Relaxed structures: Hf3TiSe8

One point defect at a time was put into Hf3TiSe8: Se vacancy (site 2 of 4); Hf vacancy (site 3 of 3); Hf interstitial. The perfect cell has 24 atoms. Its lattice was held, and the atoms relaxed.

Hf3TiSe8 (P2/m), relaxed in PBE+D3(BJ) (VASP):
{"group": "P2/m", "cell": {"a": 6.336, "b": 3.669, "c": 12.029, "beta": 90.08}, "sites": [["Hf", "1a", 0, 0, 0], ["Hf", "1c", 0, 0, 0.5], ["Hf", "1e", 0.5, 0.5, 0], ["Se", "2m", 0.334, 0, 0.1334], ["Se", "2m", 0.3434, 0, 0.6266], ["Se", "2n", 0.1662, 0.5, 0.8662], ["Se", "2n", 0.1753, 0.5, 0.3698], ["Ti", "1h", 0.5, 0.5, 0.5]]}

A neutral Se vacancy (site 2 of 4) in Hf3TiSe8 (P2/m), 24-atom cell, spin-polarized, relaxed in PBE+D3(BJ) (VASP):
23
Lattice="-6.3362 3.6686 0.0043 6.3362 3.6686 -0.0043 0.0082 -3.6686 -12.0287" pbc="T T T"
Hf 0.008 0 -12.008
Se -1.057 -1.853 -10.409
Se 2.143 0 -10.417
Se -1.057 1.853 -10.409
Se -5.214 1.813 -7.586
Se 1.122 1.856 -7.59
Se -2.178 0 -7.548
Se -2.186 3.669 -7.525
Hf -0.033 0 -6.058
Ti 3.181 1.794 -6.005
Ti -3.155 1.875 -6
Hf 0.052 3.669 -6.003
Se 2.176 0 -4.497
Se -1.102 1.817 -4.454
Se 5.234 1.852 -4.458
Se 2.159 3.669 -4.472
Se 1.059 1.824 -1.589
Se -2.134 3.669 -1.58
Se 4.221 3.669 -1.629
Se 1.059 5.514 -1.589
Hf 3.186 1.867 -0.028
Hf 6.304 3.669 -0.025
Hf 3.186 5.471 -0.028

A neutral Hf vacancy (site 3 of 3) in Hf3TiSe8 (P2/m), 24-atom cell, spin-polarized, relaxed in PBE+D3(BJ) (VASP):
{"group": "C2/m", "cell": {"a": 12.672, "b": 7.337, "c": 13.588, "beta": 117.72}, "sites": [["Hf", "2b", 0, 0.5, 0], ["Hf", "4e", 0.25, 0.25, 0], ["Hf", "4h", 0, 0.25, 0.5], ["Se", "4i", 0.099, 0.5, 0.8646], ["Se", "4i", 0.1013, 0, 0.8708], ["Se", "4i", 0.153, 0.5, 0.6298], ["Se", "4i", 0.1538, 0, 0.6322], ["Se", "8j", 0.1083, 0.2488, 0.373], ["Se", "8j", 0.1456, 0.2455, 0.1277], ["Ti", "4i", 0.2498, 0.5, 0.4987]]}

A neutral Hf interstitial in Hf3TiSe8 (P2/m), 24-atom cell, relaxed in PBE+D3(BJ) (VASP):
25
Lattice="-6.3362 3.6686 0.0043 6.3362 3.6686 -0.0043 0.0082 -3.6686 -12.0287" pbc="T T T"
Se -1.092 -1.763 -10.454
Se -4.151 0 -10.452
Se 2.111 0 -10.466
Se -1.092 1.763 -10.454
Hf -0.016 3.669 -8.978
Se -2.146 0 -7.509
Se 1.141 1.784 -7.541
Se -5.195 1.885 -7.537
Se -2.199 3.669 -7.502
Hf -0.045 0 -5.904
Ti -3.12 1.761 -5.927
Ti 3.217 1.908 -5.931
Hf 0.016 3.669 -5.906
Se 2.188 0 -4.501
Se -1.101 1.837 -4.362
Se 5.235 1.832 -4.366
Se 2.182 3.669 -4.405
Se 1.04 1.819 -1.692
Se 4.224 3.669 -1.681
Se 1.04 5.519 -1.692
Se -2.129 3.669 -1.617
Hf -0.009 0 -0.061
Hf 3.13 1.882 -0.101
Hf 0.048 3.669 -0.111
Hf 3.13 5.456 -0.101
